Crystal record: Si5NbC3N3 (P3m1)

Si5NbC3N3 was derived from Ti5NbC3N3 (P3m1; itself made from TiN by substitution) by replacing Ti by Si.

Method
PBE: plane-wave DFT (VASP), gave the structure

Computing times, on virtual CPUs of a shared server
Method | k-points | One run
PBE (VASP) | 14×14×3 | 2.5 min on 2 CPUs
r2SCAN (VASP) | 14×14×3 | 4.6 min on 6 CPUs
One run is the wall time to compute the 12-atom cell from scratch, at fixed geometry with those k-points, plus any analysis of its bands, orbitals and charges, which differs between methods.

An atom moved by 1.3 Å as the cell relaxed, so its bonds may not be those that it was built with. A machine-learned potential finds that this structure, once disturbed, distorts and gains at least 263 meV per atom. The density of states is a broadened average over interpolated bands, and can be 20% or more from the value at the Fermi level itself. The formation energy's elemental references include diamond-cubic C.

Structure
The crystal is trigonal (P3m1). Its primitive cell in extended XYZ format, in Å:
12
Lattice="2.5079 1.4479 0 -2.5079 1.4479 0 0 0 17.0137" pbc="T T T"
C 0 0 4.105
C 0.836 1.448 9.454
C -0.836 1.448 16.455
N 0.836 1.448 1.901
N -0.836 1.448 6.303
N 0 0 14.088
Si 0 0 0.179
Si -0.836 1.448 2.873
Si 0.836 1.448 5.213
Si -0.836 1.448 10.408
Si 0.836 1.448 14.671
Nb 0 0 7.926

Properties
Method | Formation energy (eV/atom) | Volume per atom (Å³) | Density of states within 0.4 eV of E_F (states/eV per atom)
PBE | 0.004 | 10.30 | 0.14

It has no band gap in PBE. The machine-learned potential MACE-MPA-0 has no result, as it relaxes the crystal to another structure.